Relaxed structures: Ni6MoSi6

In Ni6MoSi6, every Ni atom was replaced by Ru or Ir. Each began in the structure of Ni6MoSi6, and the atoms and the lattice relaxed within its symmetry.

Ru6MoSi6 (P6/mmm), held on the lattice of Ni6MoSi6, relaxed in PBE:
{"group": "P6/mmm", "cell": {"a": 4.877, "c": 7.523}, "sites": [["Mo", "1a", 0, 0, 0], ["Ru", "6i", 0, 0.5, 0.2481], ["Si", "2c", "1/3", "2/3", 0], ["Si", "2d", "1/3", "2/3", 0.5], ["Si", "2e", 0, 0, 0.3441]]}
